Crystal record: Co6InGe (P4/mmm)

Co6InGe was built from Ni6InGe (P4/mmm) by replacing Ni by Co.

Method
Our DFT code relaxed the cell in PBEsol, with our DFT code's soft PAW datasets, plane waves to 420 eV, Gaussian smearing of 0.1 eV. A copy was also relaxed with the machine-learned potential PET-OMat-S and r2SCAN (our DFT code).

Computing times, on virtual CPUs of a shared AMD EPYC server
Method | k-points | One run
PBEsol (our DFT code) | 11×11×5 | 68 s on 1 CPU
r2SCAN (our DFT code) | 11×11×5 | 46 s on 1 CPU
MVS (VASP) | 11×11×5 | not given
PET-OMat-S | n/a | under 1 s on 1 CPU
PBEsol+DMFT (w2dynamics) | 12×12×8 | not given
One run is the wall time to compute the 8-atom cell from scratch, at fixed geometry with those k-points, plus any analysis of its bands, orbitals and charges, which differs between methods. DMFT's k-points and times are for primitive cells, which can have fewer atoms, and one run covers its bands and all the iterations of its loop.

A machine-learned potential finds that this structure, once disturbed, distorts and gains at least 7 meV per atom. Bulk Co6InGe was computed with parallel spins. At its relaxed geometry under PBEsol, one antiparallel start ends about 30 meV per magnetic atom higher, and no other order was tried.

Structure
The crystal is tetragonal (P4/mmm). Its primitive cell in POSCAR format:
Co6InGe
1.0
3.8129 0 0
0 3.8129 0
0 0 6.4838
Co Ge In
6 1 1
Direct
0 0 0
0 0 0.5
0 0.5 0.2757
0 0.5 0.7243
0.5 0 0.2757
0.5 0 0.7243
0.5 0.5 0.5
0.5 0.5 0

Properties
Formation energy (eV/atom): PBEsol gives 0.072, PET-OMat-S gives 0.094
Spin moment per atom (μB): PBEsol gives 0.88, r2SCAN gives 1.25
Volume per atom (Å³): PBEsol gives 11.78, PET-OMat-S gives 12.41
Bulk modulus (GPa): PBEsol gives 194, PET-OMat-S gives 159

It has no band gap in PBEsol, and the states at the Fermi level are mainly Co d. Local-orbital PBEsol in the program CP2K has no result, as it didn't converge within the allowed steps. The hybrid HSE12s in our DFT code has no result, as it relaxes the parent to another structure. Dynamical mean-field theory (PBEsol+DMFT in w2dynamics; U = 7.3 eV and J = 0.88 eV on Co d) describes the paramagnet at 600 K. Such results depend on U and J. The paramagnet is a metal whose quasiparticles are damped, so its mass enhancement is rough. It has a mass enhancement of 3.4 and unscreened d moments of up to 1.4 μB.

Stability
At 0 K, PBEsol finds no imaginary vibration at the zone centre, though PET-OMat-S finds it unstable, with imaginary vibration in a supercell of 64 atoms (down to 57i cm⁻¹). In PBEsol it is unstable against its elements.